Tetragonal CsNa2Fe2F7 from first principles

The starting structure is that of RbK2Mn2F7 (I4/mmm), with Mn replaced by Fe, Rb replaced by Cs, and K replaced by Na.

Method
VASP relaxed the atoms and the lattice in PBE+U, with PBE PAW potentials (F, Na_pv, Fe_pv, Cs_sv), a 520 eV cutoff, Gaussian smearing of 0.05 eV, U = 5.3 eV on Fe d and 4×4×4 k-points along the computed cell's own vectors. r2SCAN was run once at that geometry, with no U, from the same starting spins. The spins are collinear and spin–orbit coupling is left out, so no moment has an orbital part. An atom's moment is the part within a sphere round it, so the atoms' moments needn't add up to the cell's. In a test, such moments on V to Ni lay typically 0.2 to 0.4 μB from measured ordered moments. In a test, a search of spin orders like the one below ended with antiparallel spins for three in four known antiferromagnets, and with parallel ones for seven in eight ferromagnets.

Computing times, on virtual CPUs of a shared server
Method | k-points | Work | Runs | Total CPU time
PBE+U (VASP) | 4×4×4 | 1 cell of 24 atoms, relaxed | 8 | 3.7 h
r2SCAN (VASP) | 4×4×4 | 1 cell of 24 atoms, fixed geometry | 1 | 1.7 h
A total includes any relaxation, mostly from another method's geometry, and further runs for band edges, spin states, other properties or references, whose cells and meshes can differ.

A machine-learned potential finds that the relaxed structure, once disturbed, distorts and gains about 14 meV per atom or more. The PBE+U formation energy is against the pure elements, each relaxed by the same method but with no U on Fe. It includes the fitted corrections of Wang et al. (2021) that the Materials Project uses: −0.462 eV for each F and −2.256 eV for each Fe. In a test on known compounds, such values lay typically 0.05 eV per atom from measured enthalpies, and over 0.18 in one case of ten. It doesn't show whether the crystal is stable against other compounds.

Structure
The crystal is tetragonal (I4/mmm). Its 24-atom cell in POSCAR format:
CsNa2Fe2F7
1.0
4.2836 4.2836 0
-4.2836 4.2836 0
-2.1418 2.1418 9.9952
F Na Fe Cs
14 4 4 2
Direct
0.75 0.8605 0.7791
0.25 0.8605 0.7791
0.5 0.293 0.414
0.5 0.707 0.586
0 0 0
0.75 0.1395 0.2209
0.25 0.1395 0.2209
0.25 0.3605 0.7791
0.75 0.3605 0.7791
0 0.793 0.414
0 0.207 0.586
0.5 0.5 0
0.25 0.6395 0.2209
0.75 0.6395 0.2209
0.5 0.184 0.6319
0.5 0.816 0.3681
0 0.684 0.6319
0 0.316 0.3681
0.5 0.6085 0.7829
0.5 0.3915 0.2171
0 0.1085 0.7829
0 0.8915 0.2171
0.5 0 0
0 0.5 0

Spin moments in μB, in the same order of atoms:
PBE+U: 0.00 0.00 −0.04 0.04 0.00 0.00 0.00 0.00 0.00 0.04 −0.04 0.00 0.00 0.00 0.00 0.00 0.00 0.00 3.76 −3.76 −3.76 3.76 0.00 0.00
r2SCAN: 0.00 0.00 −0.07 0.07 0.00 0.00 0.00 0.00 0.00 0.07 −0.07 0.00 0.00 0.00 0.00 0.00 0.00 0.00 3.66 −3.66 −3.66 3.66 0.00 0.00

Results
Net spin moment of the 24-atom cell: PBE+U gives 0.00 μB, r2SCAN gives 0.00 μB
Formation energy: PBE+U gives −2.753 eV/atom
Volume: PBE+U gives 15.28 Å³ per atom

In PBE+U the state given has antiparallel spins that cancel, and a gap at the computed k-points. Its spins started with sizes of 5 μB on Fe. The cell was doubled to hold this order. The crystal was first relaxed from a start with parallel spins, and two other patterns of signs were then tried at that geometry. The lower lay 16 meV per atom of Fe below the first state, so it was relaxed in its turn and is the one given. The first had parallel spins, with a net moment of 16.00 μB for this cell. An order that wasn't tried may lie lower. The relaxation kept the symmetry of the atoms and their starting spins. Any distortions of under 0.02 Å were then averaged out.